Orthorhombic TiNb2MnP2 from first principles

This crystal was built from HfNb2MnP2 (Pmn21; itself made from NbMnP by substitution) by replacing Hf by Ti.

VASP relaxed the cell in PBEsol, with PBE PAW potentials (P, Ti_sv, Mn_pv, Nb_sv), a 500 eV cutoff, Gaussian smearing of 0.1 eV. That geometry also served for r2SCAN+rVV10 (VASP). A copy was also relaxed with the machine-learned potential MACE-MPA-0.

Computing times, on virtual CPUs of a shared server
Method | k-points | One run
PBEsol (VASP) | 10×5×4 | 3.5 min on 12 CPUs
r2SCAN+rVV10 (VASP) | 10×5×4 | 6.8 min on 12 CPUs
MACE-MPA-0 | n/a | 1.2 s on 1 CPU
One run is the wall time to compute the 12-atom cell from scratch, at fixed geometry with those k-points, plus any analysis of its bands, orbitals and charges, which differs between methods.

The density of states is a broadened average over interpolated bands, and can be 20% or more from the value at the Fermi level itself. The formation energy's elemental references include antiferromagnetic fcc Mn and orthorhombic P. The spins were started parallel, and another order may lie lower.

The crystal is orthorhombic, Pmn21 (No. 31), with a = 3.431 Å, b = 6.358 Å, c = 7.577 Å. Its sites are P 2a (0, 0.505, 0.637), 2a (0, 0.014, 0.862); Mn 2a (0, 0.397, 0.943); Nb 2a (0, 0.787, 0.168), 2a (0, 0.288, 0.330); Ti 2a (0, 0.880, 0.560).

At 0 K, MACE-MPA-0 finds no imaginary vibration in a supercell of 24 atoms.

Formation energy (eV/atom): PBEsol gives −0.983, MACE-MPA-0 gives −0.897
Spin moment per atom (μB): PBEsol gives 0.29, r2SCAN+rVV10 gives 0.39
Volume per atom (Å³): PBEsol gives 13.77, MACE-MPA-0 gives 14.12
Bulk modulus (GPa): MACE-MPA-0 gives 184
Density of states within 0.4 eV of E_F (states/eV per atom): PBEsol gives 0.62, r2SCAN+rVV10 gives 0.45

It has no band gap in PBEsol, and the states at the Fermi level are mainly Mn d and Nb d.